Relaxed structures: LaCu2Ge2

In LaCu2Ge2, every La atom was replaced by Ca or Sr. Each began in the structure of LaCu2Ge2, and the atoms and the lattice relaxed within its symmetry.

LaCu2Ge2 (I4/mmm), relaxed in PBEsol (VASP):
{"group": "I4/mmm", "cell": {"a": 4.176, "c": 10.09}, "sites": [["Cu", "4d", 0, 0.5, 0.25], ["Ge", "4e", 0, 0, 0.375], ["La", "2a", 0, 0, 0]]}

LaCu2Ge2 (I4/mmm), relaxed in WC (GPAW):
{"group": "I4/mmm", "cell": {"a": 4.188, "c": 10.107}, "sites": [["Cu", "4d", 0, 0.5, 0.25], ["Ge", "4e", 0, 0, 0.3748], ["La", "2a", 0, 0, 0]]}

CaCu2Ge2 (I4/mmm), relaxed in WC (GPAW):
{"group": "I4/mmm", "cell": {"a": 4.109, "c": 10.121}, "sites": [["Ca", "2a", 0, 0, 0], ["Cu", "4d", 0, 0.5, 0.25], ["Ge", "4e", 0, 0, 0.3772]]}

SrCu2Ge2 (I4/mmm), relaxed in PBEsol (VASP):
{"group": "I4/mmm", "cell": {"a": 4.219, "c": 10.125}, "sites": [["Cu", "4d", 0, 0.5, 0.25], ["Ge", "4e", 0, 0, 0.3729], ["Sr", "2a", 0, 0, 0]]}

SrCu2Ge2 (I4/mmm), relaxed in WC (GPAW):
{"group": "I4/mmm", "cell": {"a": 4.23, "c": 10.147}, "sites": [["Cu", "4d", 0, 0.5, 0.25], ["Ge", "4e", 0, 0, 0.3728], ["Sr", "2a", 0, 0, 0]]}

SrCu2Ge2 (I4/mmm), relaxed in PBE (SIESTA):
{"group": "I4/mmm", "cell": {"a": 4.286, "c": 10.37}, "sites": [["Cu", "4d", 0, 0.5, 0.25], ["Ge", "4e", 0, 0, 0.3736], ["Sr", "2a", 0, 0, 0]]}

SrCu2Ge2 (I4/mmm), held on the lattice of LaCu2Ge2, relaxed in PBEsol (VASP):
{"group": "I4/mmm", "cell": {"a": 4.176, "c": 10.09}, "sites": [["Cu", "4d", 0, 0.5, 0.25], ["Ge", "4e", 0, 0, 0.3737], ["Sr", "2a", 0, 0, 0]]}

SrCu2Ge2 (I4/mmm), held on the lattice of LaCu2Ge2, relaxed in WC (GPAW):
{"group": "I4/mmm", "cell": {"a": 4.188, "c": 10.108}, "sites": [["Cu", "4d", 0, 0.5, 0.25], ["Ge", "4e", 0, 0, 0.3735], ["Sr", "2a", 0, 0, 0]]}

SrCu2Ge2 (I4/mmm), held on the lattice of LaCu2Ge2, relaxed in PBE (SIESTA):
{"group": "I4/mmm", "cell": {"a": 4.252, "c": 10.248}, "sites": [["Cu", "4d", 0, 0.5, 0.25], ["Ge", "4e", 0, 0, 0.3742], ["Sr", "2a", 0, 0, 0]]}
